Relaxed structures: MoWN4

Biaxial strain was applied to MoWN4 in the (11-20) plane. Positive strain is tensile. The atoms and the rest of the lattice relaxed, so that the only stress is the imposed one.

MoWN4 (P-6m2), relaxed in HSE06 (VASP):
{"group": "P-6m2", "cell": {"a": 2.893, "c": 15.452}, "sites": [["Mo", "2g", 0, 0, 0.3755], ["N", "2h", "1/3", "2/3", 0.0455], ["N", "2h", "1/3", "2/3", 0.2057], ["N", "2h", "1/3", "2/3", 0.2961], ["N", "2h", "1/3", "2/3", 0.4551], ["W", "2g", 0, 0, 0.1255]]}

MoWN4 (P-6m2), relaxed in PBEsol (VASP):
{"group": "P-6m2", "cell": {"a": 2.894, "c": 15.537}, "sites": [["Mo", "2g", 0, 0, 0.3754], ["N", "2h", "1/3", "2/3", 0.0454], ["N", "2h", "1/3", "2/3", 0.2057], ["N", "2h", "1/3", "2/3", 0.2959], ["N", "2h", "1/3", "2/3", 0.4552], ["W", "2g", 0, 0, 0.1254]]}

MoWN4 (P-6m2), relaxed in r2SCAN (VASP):
{"group": "P-6m2", "cell": {"a": 2.913, "c": 15.562}, "sites": [["Mo", "2g", 0, 0, 0.3754], ["N", "2h", "1/3", "2/3", 0.0455], ["N", "2h", "1/3", "2/3", 0.2054], ["N", "2h", "1/3", "2/3", 0.2958], ["N", "2h", "1/3", "2/3", 0.4552], ["W", "2g", 0, 0, 0.1254]]}

MoWN4 (P-6m2), +1% biaxial strain in the (11-20) plane, relaxed in HSE06 (VASP):
{"group": "Amm2", "cell": {"a": 15.606, "b": 2.875, "c": 5.062}, "sites": [["Mo", "4c", 0.1245, 0, 0.9998], ["N", "4c", 0.0448, 0, 0.6668], ["N", "4c", 0.2041, 0, 0.6668], ["N", "4c", 0.2943, 0, 0.6668], ["N", "4c", 0.4546, 0, 0.6668], ["W", "4c", 0.3745, 0, 0.9997]]}

MoWN4 (P-6m2), +1% biaxial strain in the (11-20) plane, relaxed in PBEsol (VASP):
{"group": "Amm2", "cell": {"a": 15.693, "b": 2.875, "c": 5.063}, "sites": [["Mo", "4c", 0.1246, 0, 0.9997], ["N", "4c", 0.0446, 0, 0.6668], ["N", "4c", 0.2043, 0, 0.6668], ["N", "4c", 0.2942, 0, 0.6668], ["N", "4c", 0.4547, 0, 0.6669], ["W", "4c", 0.3746, 0, 0.9996]]}

MoWN4 (P-6m2), +1% biaxial strain in the (11-20) plane, relaxed in r2SCAN (VASP):
{"group": "Amm2", "cell": {"a": 15.717, "b": 2.894, "c": 5.097}, "sites": [["Mo", "4c", 0.1247, 0, 0.9998], ["N", "4c", 0.0447, 0, 0.6668], ["N", "4c", 0.2043, 0, 0.6668], ["N", "4c", 0.2945, 0, 0.6668], ["N", "4c", 0.4545, 0, 0.6668], ["W", "4c", 0.3746, 0, 0.9997]]}

MoWN4 (P-6m2), +2% biaxial strain in the (11-20) plane, relaxed in HSE06 (VASP):
{"group": "Amm2", "cell": {"a": 15.761, "b": 2.859, "c": 5.111}, "sites": [["Mo", "4c", 0.1246, 0, 0.9998], ["N", "4c", 0.0447, 0, 0.6668], ["N", "4c", 0.2042, 0, 0.6668], ["N", "4c", 0.2942, 0, 0.6668], ["N", "4c", 0.4547, 0, 0.6668], ["W", "4c", 0.3746, 0, 0.9996]]}

MoWN4 (P-6m2), +2% biaxial strain in the (11-20) plane, relaxed in PBEsol (VASP):
{"group": "Amm2", "cell": {"a": 15.848, "b": 2.858, "c": 5.112}, "sites": [["Mo", "4c", 0.1246, 0, 0.9996], ["N", "4c", 0.0445, 0, 0.6668], ["N", "4c", 0.2044, 0, 0.6669], ["N", "4c", 0.2942, 0, 0.6669], ["N", "4c", 0.4548, 0, 0.6669], ["W", "4c", 0.3746, 0, 0.9995]]}

MoWN4 (P-6m2), +2% biaxial strain in the (11-20) plane, relaxed in r2SCAN (VASP):
{"group": "Amm2", "cell": {"a": 15.873, "b": 2.878, "c": 5.147}, "sites": [["Mo", "4c", 0.1247, 0, 0.9998], ["N", "4c", 0.0446, 0, 0.6668], ["N", "4c", 0.2044, 0, 0.6668], ["N", "4c", 0.2945, 0, 0.6668], ["N", "4c", 0.4546, 0, 0.6669], ["W", "4c", 0.3747, 0, 0.9996]]}

MoWN4 (P-6m2), +3% biaxial strain in the (11-20) plane, relaxed in HSE06 (VASP):
{"group": "Amm2", "cell": {"a": 15.915, "b": 2.844, "c": 5.161}, "sites": [["Mo", "4c", 0.1246, 0, 0], ["N", "4c", 0.0446, 0, 0.6667], ["N", "4c", 0.2043, 0, 0.6668], ["N", "4c", 0.2942, 0, 0.6668], ["N", "4c", 0.4547, 0, 0.6668], ["W", "4c", 0.3746, 0, 0.9997]]}

MoWN4 (P-6m2), +3% biaxial strain in the (11-20) plane, relaxed in PBEsol (VASP):
{"group": "Amm2", "cell": {"a": 16.003, "b": 2.844, "c": 5.162}, "sites": [["Mo", "4c", 0.1246, 0, 0.9997], ["N", "4c", 0.0444, 0, 0.6668], ["N", "4c", 0.2045, 0, 0.6669], ["N", "4c", 0.2942, 0, 0.6669], ["N", "4c", 0.4548, 0, 0.667], ["W", "4c", 0.3746, 0, 0.9994]]}

MoWN4 (P-6m2), +3% biaxial strain in the (11-20) plane, relaxed in r2SCAN (VASP):
{"group": "Amm2", "cell": {"a": 16.029, "b": 2.863, "c": 5.197}, "sites": [["Mo", "4c", 0.1247, 0, 0], ["N", "4c", 0.0445, 0, 0.6667], ["N", "4c", 0.2046, 0, 0.6668], ["N", "4c", 0.2945, 0, 0.6668], ["N", "4c", 0.4546, 0, 0.6668], ["W", "4c", 0.3747, 0, 0.9996]]}

MoWN4 (P-6m2), +3% biaxial strain in the (11-20) plane, other dimensions held, relaxed in HSE06 (VASP):
{"group": "Amm2", "cell": {"a": 15.915, "b": 2.893, "c": 5.161}, "sites": [["Mo", "4c", 0.1246, 0, 0.0001], ["N", "4c", 0.0448, 0, 0.6667], ["N", "4c", 0.2042, 0, 0.6667], ["N", "4c", 0.2945, 0, 0.6667], ["N", "4c", 0.4545, 0, 0.6667], ["W", "4c", 0.3746, 0, 0.9998]]}

MoWN4 (P-6m2), +3% biaxial strain in the (11-20) plane, other dimensions held, relaxed in PBEsol (VASP):
{"group": "Amm2", "cell": {"a": 16.003, "b": 2.894, "c": 5.162}, "sites": [["Mo", "4c", 0.1247, 0, 0.9999], ["N", "4c", 0.0446, 0, 0.6667], ["N", "4c", 0.2044, 0, 0.6668], ["N", "4c", 0.2944, 0, 0.6668], ["N", "4c", 0.4545, 0, 0.6668], ["W", "4c", 0.3746, 0, 0.9997]]}

MoWN4 (P-6m2), +3% biaxial strain in the (11-20) plane, other dimensions held, relaxed in r2SCAN (VASP):
{"group": "Amm2", "cell": {"a": 16.029, "b": 2.913, "c": 5.197}, "sites": [["Mo", "4c", 0.1247, 0, 0], ["N", "4c", 0.0447, 0, 0.6666], ["N", "4c", 0.2044, 0, 0.6667], ["N", "4c", 0.2948, 0, 0.6667], ["N", "4c", 0.4543, 0, 0.6667], ["W", "4c", 0.3747, 0, 0.9998]]}
